Relaxed structures: Al5NAs2Sb2

Hydrostatic pressure was applied to Al5NAs2Sb2. The atoms and the lattice relaxed at each pressure.

Al5NAs2Sb2 (Cm), unstable to distortion according to a learned potential, relaxed in r2SCAN (VASP):
{"group": "Cm", "cell": {"a": 6.867, "b": 4.096, "c": 16.551, "beta": 98.13}, "sites": [["Al", "2a", 0.1162, 0.5, 0.8314], ["Al", "2a", 0.2205, 0, 0.63], ["Al", "2a", 0.3049, 0.5, 0.4008], ["Al", "2a", 0.3887, 0, 0.1716], ["Al", "2a", 0.4522, 0.5, 0.9748], ["As", "2a", 0.0357, 0, 0.1229], ["As", "2a", 0.262, 0, 0.7783], ["N", "2a", 0.168, 0.5, 0.9446], ["Sb", "2a", 0.3581, 0.5, 0.5618], ["Sb", "2a", 0.4436, 0, 0.3338]]}

Al5NAs2Sb2 (Cm), unstable to distortion according to a learned potential, relaxed in PBEsol (VASP):
{"group": "Cm", "cell": {"a": 6.823, "b": 4.068, "c": 16.608, "beta": 97.91}, "sites": [["Al", "2a", 0.113, 0.5, 0.8329], ["Al", "2a", 0.2201, 0, 0.6312], ["Al", "2a", 0.3055, 0.5, 0.4012], ["Al", "2a", 0.3905, 0, 0.1709], ["Al", "2a", 0.4599, 0.5, 0.9731], ["As", "2a", 0.0372, 0, 0.1218], ["As", "2a", 0.2582, 0, 0.7789], ["N", "2a", 0.1646, 0.5, 0.946], ["Sb", "2a", 0.3573, 0.5, 0.5613], ["Sb", "2a", 0.4436, 0, 0.3327]]}

Al5NAs2Sb2 (Cm), unstable to distortion according to a learned potential, relaxed in TPSS (VASP):
{"group": "Cm", "cell": {"a": 6.875, "b": 4.107, "c": 16.64, "beta": 98.01}, "sites": [["Al", "2a", 0.1137, 0.5, 0.8323], ["Al", "2a", 0.221, 0, 0.6307], ["Al", "2a", 0.3056, 0.5, 0.401], ["Al", "2a", 0.3899, 0, 0.1711], ["Al", "2a", 0.455, 0.5, 0.9737], ["As", "2a", 0.0366, 0, 0.1223], ["As", "2a", 0.2591, 0, 0.7789], ["N", "2a", 0.1674, 0.5, 0.9451], ["Sb", "2a", 0.358, 0.5, 0.5616], ["Sb", "2a", 0.4438, 0, 0.3334]]}

Al5NAs2Sb2 (Cm), unstable to distortion according to a learned potential, relaxed in MS-B86bl (VASP):
{"group": "Cm", "cell": {"a": 6.91, "b": 4.124, "c": 16.657, "beta": 98.16}, "sites": [["Al", "2a", 0.0472, 0, 0.0261], ["Al", "2a", 0.1109, 0.5, 0.8285], ["Al", "2a", 0.195, 0, 0.5992], ["Al", "2a", 0.2788, 0.5, 0.37], ["Al", "2a", 0.3846, 0, 0.1682], ["As", "2a", 0.2391, 0.5, 0.2214], ["As", "2a", 0.4642, 0.5, 0.8773], ["N", "2a", 0.3322, 0, 0.055], ["Sb", "2a", 0.0565, 0.5, 0.6661], ["Sb", "2a", 0.1415, 0, 0.4382]]}

Al5NAs2Sb2 (Cm), at 0.5 GPa, relaxed in r2SCAN (VASP):
{"group": "Cm", "cell": {"a": 6.844, "b": 4.081, "c": 16.525, "beta": 98.08}, "sites": [["Al", "2a", 0.0459, 0, 0.0254], ["Al", "2a", 0.1108, 0.5, 0.8286], ["Al", "2a", 0.195, 0, 0.5991], ["Al", "2a", 0.2799, 0.5, 0.3699], ["Al", "2a", 0.3844, 0, 0.1684], ["As", "2a", 0.2386, 0.5, 0.2216], ["As", "2a", 0.4638, 0.5, 0.8773], ["N", "2a", 0.333, 0, 0.055], ["Sb", "2a", 0.0564, 0.5, 0.6664], ["Sb", "2a", 0.1422, 0, 0.4383]]}

Al5NAs2Sb2 (Cm), at 0.5 GPa, relaxed in PBEsol (VASP):
{"group": "Cm", "cell": {"a": 6.801, "b": 4.051, "c": 16.583, "beta": 97.87}, "sites": [["Al", "2a", 0.1124, 0.5, 0.8331], ["Al", "2a", 0.2199, 0, 0.6314], ["Al", "2a", 0.3054, 0.5, 0.4013], ["Al", "2a", 0.3909, 0, 0.1707], ["Al", "2a", 0.4618, 0.5, 0.9729], ["As", "2a", 0.0377, 0, 0.1216], ["As", "2a", 0.2577, 0, 0.779], ["N", "2a", 0.1635, 0.5, 0.9464], ["Sb", "2a", 0.3572, 0.5, 0.5612], ["Sb", "2a", 0.4436, 0, 0.3324]]}

Al5NAs2Sb2 (Cm), at 0.5 GPa, relaxed in MS-B86bl (VASP):
{"group": "Cm", "cell": {"a": 6.885, "b": 4.107, "c": 16.628, "beta": 98.09}, "sites": [["Al", "2a", 0.0451, 0, 0.0263], ["Al", "2a", 0.1105, 0.5, 0.8287], ["Al", "2a", 0.1948, 0, 0.5991], ["Al", "2a", 0.2793, 0.5, 0.3698], ["Al", "2a", 0.3853, 0, 0.1679], ["As", "2a", 0.2398, 0.5, 0.2213], ["As", "2a", 0.4637, 0.5, 0.8775], ["N", "2a", 0.3332, 0, 0.0546], ["Sb", "2a", 0.0563, 0.5, 0.6664], ["Sb", "2a", 0.142, 0, 0.4383]]}

Al5NAs2Sb2 (Cm), at 1 GPa, relaxed in r2SCAN (VASP):
{"group": "Cm", "cell": {"a": 6.823, "b": 4.065, "c": 16.5, "beta": 98.02}, "sites": [["Al", "2a", 0.115, 0.5, 0.8319], ["Al", "2a", 0.2198, 0, 0.6303], ["Al", "2a", 0.305, 0.5, 0.401], ["Al", "2a", 0.3896, 0, 0.1713], ["Al", "2a", 0.4558, 0.5, 0.9744], ["As", "2a", 0.0366, 0, 0.1225], ["As", "2a", 0.2608, 0, 0.7785], ["N", "2a", 0.1661, 0.5, 0.9453], ["Sb", "2a", 0.3576, 0.5, 0.5615], ["Sb", "2a", 0.4437, 0, 0.3333]]}

Al5NAs2Sb2 (Cm), at 1 GPa, relaxed in PBEsol (VASP):
{"group": "Cm", "cell": {"a": 6.781, "b": 4.034, "c": 16.56, "beta": 97.83}, "sites": [["Al", "2a", 0.1118, 0.5, 0.8333], ["Al", "2a", 0.2195, 0, 0.6317], ["Al", "2a", 0.3054, 0.5, 0.4015], ["Al", "2a", 0.3913, 0, 0.1706], ["Al", "2a", 0.4636, 0.5, 0.9727], ["As", "2a", 0.0382, 0, 0.1214], ["As", "2a", 0.2571, 0, 0.7791], ["N", "2a", 0.1624, 0.5, 0.9467], ["Sb", "2a", 0.3569, 0.5, 0.561], ["Sb", "2a", 0.4437, 0, 0.3321]]}

Al5NAs2Sb2 (Cm), at 1 GPa, relaxed in MS-B86bl (VASP):
{"group": "Cm", "cell": {"a": 6.862, "b": 4.091, "c": 16.601, "beta": 98.03}, "sites": [["Al", "2a", 0.114, 0.5, 0.8324], ["Al", "2a", 0.2203, 0, 0.6304], ["Al", "2a", 0.3053, 0.5, 0.401], ["Al", "2a", 0.39, 0, 0.1712], ["Al", "2a", 0.4568, 0.5, 0.9735], ["As", "2a", 0.0368, 0, 0.1222], ["As", "2a", 0.2595, 0, 0.7788], ["N", "2a", 0.1657, 0.5, 0.9458], ["Sb", "2a", 0.3578, 0.5, 0.5615], ["Sb", "2a", 0.4438, 0, 0.3333]]}

Al5NAs2Sb2 (Cm), at 2 GPa, relaxed in r2SCAN (VASP):
{"group": "Cm", "cell": {"a": 6.782, "b": 4.035, "c": 16.456, "beta": 97.94}, "sites": [["Al", "2a", 0.1139, 0.5, 0.8323], ["Al", "2a", 0.2191, 0, 0.6308], ["Al", "2a", 0.305, 0.5, 0.4012], ["Al", "2a", 0.3905, 0, 0.171], ["Al", "2a", 0.4593, 0.5, 0.9739], ["As", "2a", 0.0376, 0, 0.1221], ["As", "2a", 0.2597, 0, 0.7786], ["N", "2a", 0.1642, 0.5, 0.9459], ["Sb", "2a", 0.357, 0.5, 0.5613], ["Sb", "2a", 0.4437, 0, 0.3328]]}

Al5NAs2Sb2 (Cm), at 2 GPa, relaxed in PBEsol (VASP):
{"group": "Cm", "cell": {"a": 6.744, "b": 4.002, "c": 16.517, "beta": 97.76}, "sites": [["Al", "2a", 0.111, 0.5, 0.8338], ["Al", "2a", 0.2189, 0, 0.6321], ["Al", "2a", 0.3051, 0.5, 0.4017], ["Al", "2a", 0.3921, 0, 0.1704], ["Al", "2a", 0.4671, 0.5, 0.9723], ["As", "2a", 0.0391, 0, 0.1209], ["As", "2a", 0.2564, 0, 0.7792], ["N", "2a", 0.1604, 0.5, 0.9473], ["Sb", "2a", 0.3566, 0.5, 0.5608], ["Sb", "2a", 0.4434, 0, 0.3315]]}

Al5NAs2Sb2 (Cm), at 2 GPa, relaxed in TPSS (VASP):
{"group": "Cm", "cell": {"a": 6.788, "b": 4.043, "c": 16.542, "beta": 97.82}, "sites": [["Al", "2a", 0.1114, 0.5, 0.8331], ["Al", "2a", 0.2197, 0, 0.6314], ["Al", "2a", 0.3058, 0.5, 0.4014], ["Al", "2a", 0.3915, 0, 0.1707], ["Al", "2a", 0.4623, 0.5, 0.973], ["As", "2a", 0.0384, 0, 0.1215], ["As", "2a", 0.2567, 0, 0.7791], ["N", "2a", 0.1632, 0.5, 0.9464], ["Sb", "2a", 0.357, 0.5, 0.5612], ["Sb", "2a", 0.444, 0, 0.3323]]}

Al5NAs2Sb2 (Cm), at 2 GPa, relaxed in MS-B86bl (VASP):
{"group": "Cm", "cell": {"a": 6.82, "b": 4.06, "c": 16.553, "beta": 97.94}, "sites": [["Al", "2a", 0.1128, 0.5, 0.8328], ["Al", "2a", 0.2196, 0, 0.6309], ["Al", "2a", 0.3054, 0.5, 0.4011], ["Al", "2a", 0.3908, 0, 0.1709], ["Al", "2a", 0.4605, 0.5, 0.9731], ["As", "2a", 0.0377, 0, 0.1218], ["As", "2a", 0.2583, 0, 0.779], ["N", "2a", 0.1637, 0.5, 0.9464], ["Sb", "2a", 0.3573, 0.5, 0.5613], ["Sb", "2a", 0.4439, 0, 0.3327]]}
